Computed properties of Ag3P (Pmm2)

This crystal was built from Ag3Sb (Pmm2) by replacing Sb by P.

Method
Structure relaxed by r2SCAN in the program VASP. Relaxed separately: PBEsol (VASP).

Computing times, on virtual CPUs of a shared Intel Xeon server
Method | k-points | One run
r2SCAN (VASP) | 12×8×8 | not given
r2SCAN (GPAW) | 12×8×8 | 1.7 min on 8 CPUs
PBEsol (VASP) | 12×8×8 | not given
rSCAN (VASP) | 12×8×8 | not given
One run is the wall time to compute the 4-atom cell from scratch, at fixed geometry with those k-points, plus any analysis of its bands, orbitals and charges, which differs between methods.

A machine-learned potential finds that this structure, once disturbed, distorts and gains at least 91 meV per atom. The formation energy's elemental references include orthorhombic P. The Fermi velocity is from interpolated bands, which at times puts it 10 to 20% too low. The density of states is a broadened average over interpolated bands, and can be 20% or more from the value at the Fermi level itself.

Structure
data_Ag3P
_symmetry_space_group_name_H-M 'Pmm2'
_symmetry_Int_Tables_number 25
_cell_length_a 2.895
_cell_length_b 4.62
_cell_length_c 5.111
_cell_angle_alpha 90
_cell_angle_beta 90
_cell_angle_gamma 90
loop_
_atom_site_label
_atom_site_fract_x
_atom_site_fract_y
_atom_site_fract_z
Ag1 0.5 0.5 0.1724
Ag2 0 0.5 0.6777
Ag3 0.5 0 0.4934
P1 0 0 0.9764

Stability
At 0 K, PBEsol finds no imaginary vibration at the zone centre. In r2SCAN it is unstable against its elements.

Properties
Property | r2SCAN | PBEsol
Formation energy (eV/atom) | 0.238 | 0.185
Volume per atom (Å³) | 17.09 | 16.31
Density of states at E_F (states/eV per atom) | 0.27 | 0.30
Highest phonon at Γ (cm⁻¹) | n/a | 182
Mean Fermi velocity (10⁵ m/s) | 8.0 | 7.5

It has no band gap in r2SCAN, and the states at the Fermi level are mainly Ag d, P p and Ag p. The machine-learned potential SevenNet-0 has no result, as it relaxes the parent to another structure.